Relaxed structures: PbZnO2

Films of PbZnO2 with (010) faces were cut to different thicknesses. Each has the bulk's composition, and bare surfaces. Indices refer to the conventional cell of the ordered crystal (P21/m). The in-plane lattice was held at the bulk's, and all atoms relaxed.

PbZnO2 (P21/m), relaxed in r2SCAN:
{"group": "P2_1/m", "cell": {"a": 5.204, "b": 3.68, "c": 7.134, "beta": 101.23}, "sites": [["O", "2e", 0.2282, 0.25, 0.0298], ["O", "2e", 0.3761, 0.75, 0.3576], ["Pb", "2e", 0.3818, 0.75, 0.6962], ["Zn", "2e", 0.1379, 0.75, 0.1154]]}

PbZnO2 (P21/m), relaxed in PBEsol:
{"group": "P2_1/m", "cell": {"a": 5.259, "b": 3.639, "c": 7.01, "beta": 99.42}, "sites": [["O", "2e", 0.2259, 0.25, 0.0209], ["O", "2e", 0.3669, 0.75, 0.3581], ["Pb", "2e", 0.3887, 0.75, 0.7054], ["Zn", "2e", 0.132, 0.75, 0.1196]]}

The (010) surface of PbZnO2 (P21/m), 5.5 Å film, relaxed in r2SCAN:
12
Lattice="7.1323 -0.1453 0 -0.9087 5.1237 0 0 0 16.6765" pbc="T T F"
Zn 1.128 0.263 6.504
Pb 4.939 2.058 6.535
O 5.996 4.115 6.549
O 2.35 1.505 6.716
O 6.143 1.388 8.338
Pb 1.777 2.904 8.338
O 4.009 3.14 8.338
Zn 5.263 4.615 8.338
O 2.35 1.505 9.961
Pb 4.939 2.058 10.141
O 5.996 4.115 10.127
Zn 1.128 0.263 10.173

The (010) surface of PbZnO2 (P21/m), 5.5 Å film, relaxed in PBEsol:
12
Lattice="7.01 -0.0505 0 -0.8236 5.1945 0 0 0 16.6765" pbc="T T F"
Zn 1.125 0.272 6.539
Pb 4.889 2.202 6.545
O 5.959 4.277 6.554
O 2.347 1.525 6.72
O 6.098 1.483 8.338
Pb 1.714 2.918 8.338
O 3.959 3.285 8.338
Zn 5.211 4.77 8.338
O 2.347 1.525 9.956
Zn 1.125 0.272 10.137
Pb 4.889 2.202 10.131
O 5.959 4.277 10.123

The (010) surface of PbZnO2 (P21/m), 9.2 Å film, relaxed in r2SCAN:
20
Lattice="7.1323 -0.1453 0 -0.9087 5.1237 0 0 0 20.353" pbc="T T F"
Pb 5.101 1.896 6.748
O 6.303 3.791 6.857
Zn 0.863 0.476 6.97
O 2.247 1.615 6.989
Pb 1.913 3.407 8.139
O 6.475 1.031 8.364
O 4.157 2.882 8.579
Zn 5.604 4.136 8.702
Zn 0.208 1.314 10.177
Pb 3.872 1.314 10.177
O 1.845 2.312 10.177
O -0.338 4.433 10.177
Zn 5.604 4.136 11.651
O 4.157 2.882 11.774
O 6.475 1.031 11.989
Pb 1.913 3.407 12.214
Zn 0.863 0.476 13.383
O 2.247 1.615 13.364
O 6.303 3.791 13.496
Pb 5.101 1.896 13.605

The (010) surface of PbZnO2 (P21/m), 9.2 Å film, relaxed in PBEsol:
20
Lattice="7.01 -0.0505 0 -0.8236 5.1945 0 0 0 20.353" pbc="T T F"
Pb 5.02 2.05 6.752
O 6.268 3.964 6.86
Zn 0.892 0.478 7
O 2.285 1.617 7.046
Pb 1.849 3.446 8.159
O 6.363 1.13 8.368
O 4.116 3.033 8.593
Zn 5.542 4.304 8.694
Zn 0.242 1.285 10.177
Pb 3.903 1.42 10.177
O 1.824 2.345 10.177
O -0.271 4.491 10.177
Zn 5.542 4.304 11.659
O 4.116 3.033 11.76
O 6.363 1.13 11.985
Pb 1.849 3.446 12.194
O 2.285 1.617 13.307
Zn 0.892 0.478 13.353
O 6.268 3.964 13.493
Pb 5.02 2.05 13.601

The (010) surface of PbZnO2 (P21/m), 12.9 Å film, relaxed in r2SCAN:
28
Lattice="7.1323 -0.1453 0 -0.9087 5.1237 0 0 0 24.0295" pbc="T T F"
Pb 5.216 1.844 6.913
Zn 0.959 0.43 7.146
O 2.332 1.586 7.07
O -0.603 3.815 7.102
Pb 1.968 3.351 8.229
O 6.58 0.925 8.506
O 4.249 2.877 8.693
Zn 5.741 4.057 8.906
Pb 3.979 1.392 10.341
O 1.823 2.267 10.295
Zn 0.213 1.23 10.393
O -0.369 4.318 10.501
O 6.236 1.034 12.015
O 4.01 2.912 12.015
Pb 1.611 3.832 12.015
Zn 5.509 4.086 12.015
O -0.369 4.318 13.528
Zn 0.213 1.23 13.636
Pb 3.979 1.392 13.688
O 1.823 2.267 13.734
Zn 5.741 4.057 15.124
O 4.249 2.877 15.337
O 6.58 0.925 15.524
Pb 1.968 3.351 15.801
Zn 0.959 0.43 16.884
O -0.603 3.815 16.928
O 2.332 1.586 16.96
Pb 5.216 1.844 17.117

The (010) surface of PbZnO2 (P21/m), 12.9 Å film, relaxed in PBEsol:
28
Lattice="7.01 -0.0505 0 -0.8236 5.1945 0 0 0 24.0295" pbc="T T F"
Pb 5.121 1.995 6.938
O -0.564 3.912 7.098
Zn 0.988 0.428 7.191
O 2.385 1.569 7.174
Pb 1.903 3.372 8.288
O 6.478 1.05 8.531
O 4.201 3.031 8.738
Zn 5.666 4.245 8.907
Pb 3.988 1.466 10.346
Zn 0.25 1.221 10.424
O 1.805 2.319 10.359
O -0.293 4.399 10.498
O 6.092 1.092 12.015
O 4.001 3.009 12.015
Pb 1.681 3.932 12.015
Zn 5.466 4.217 12.015
O -0.293 4.399 13.532
Zn 0.25 1.221 13.606
Pb 3.988 1.466 13.684
O 1.805 2.319 13.671
Zn 5.666 4.245 15.123
O 4.201 3.031 15.292
O 6.478 1.05 15.498
Pb 1.903 3.372 15.742
Zn 0.988 0.428 16.838
O 2.385 1.569 16.855
O -0.564 3.912 16.932
Pb 5.121 1.995 17.091

The (010) surface of PbZnO2 (P21/m), 16.5 Å film, relaxed in r2SCAN:
36
Lattice="7.1323 -0.1453 0 -0.9087 5.1237 0 0 0 27.7061" pbc="T T F"
Pb 5.325 1.779 7.063
O 2.413 1.534 7.188
Zn 1.05 0.369 7.315
O -0.461 3.729 7.3
Pb 2.082 3.304 8.335
O 6.663 0.839 8.65
O 4.354 2.795 8.836
Zn 5.831 3.983 9.079
O 1.874 2.246 10.413
Zn 0.275 1.197 10.543
Pb 4.072 1.357 10.528
O -0.335 4.279 10.704
O 6.247 1.035 12.117
O 4.01 2.966 12.127
Pb 1.631 3.805 12.083
Zn 5.547 4.099 12.231
Zn 0.104 1.221 13.853
Pb 3.951 1.521 13.853
O 1.718 2.275 13.853
O -0.491 4.309 13.853
Zn 5.547 4.099 15.475
O 6.247 1.035 15.59
O 4.01 2.966 15.579
Pb 1.631 3.805 15.623
O -0.335 4.279 17.002
Zn 0.275 1.197 17.163
Pb 4.072 1.357 17.178
O 1.874 2.246 17.293
Zn 5.831 3.983 18.627
O 4.354 2.795 18.87
O 6.663 0.839 19.056
Pb 2.082 3.304 19.371
Zn 1.05 0.369 20.391
O -0.461 3.729 20.406
O 2.413 1.534 20.518
Pb 5.325 1.779 20.643

The (010) surface of PbZnO2 (P21/m), 16.5 Å film, relaxed in PBEsol:
36
Lattice="7.01 -0.0505 0 -0.8236 5.1945 0 0 0 27.7061" pbc="T T F"
Pb 5.218 1.931 7.105
O 2.46 1.517 7.308
O -0.444 3.831 7.302
Zn 1.069 0.37 7.371
Pb 2.005 3.324 8.414
O 6.556 0.972 8.694
O 4.295 2.957 8.897
Zn 5.748 4.177 9.093
Pb 4.065 1.433 10.543
O 1.855 2.291 10.495
Zn 0.304 1.192 10.595
O -0.267 4.362 10.713
Pb 1.686 3.906 12.114
O 6.12 1.096 12.155
O 4.01 3.056 12.151
Zn 5.5 4.237 12.249
Zn 0.175 1.221 13.853
Pb 3.963 1.564 13.853
O 1.715 2.355 13.853
O -0.375 4.394 13.853
Zn 5.5 4.237 15.457
O 6.12 1.096 15.551
O 4.01 3.056 15.555
Pb 1.686 3.906 15.592
O -0.267 4.362 16.993
Zn 0.304 1.192 17.111
Pb 4.065 1.433 17.163
O 1.855 2.291 17.211
Zn 5.748 4.177 18.613
O 4.295 2.957 18.809
O 6.556 0.972 19.012
Pb 2.005 3.324 19.292
Zn 1.069 0.37 20.335
O 2.46 1.517 20.398
O -0.444 3.831 20.404
Pb 5.218 1.931 20.601
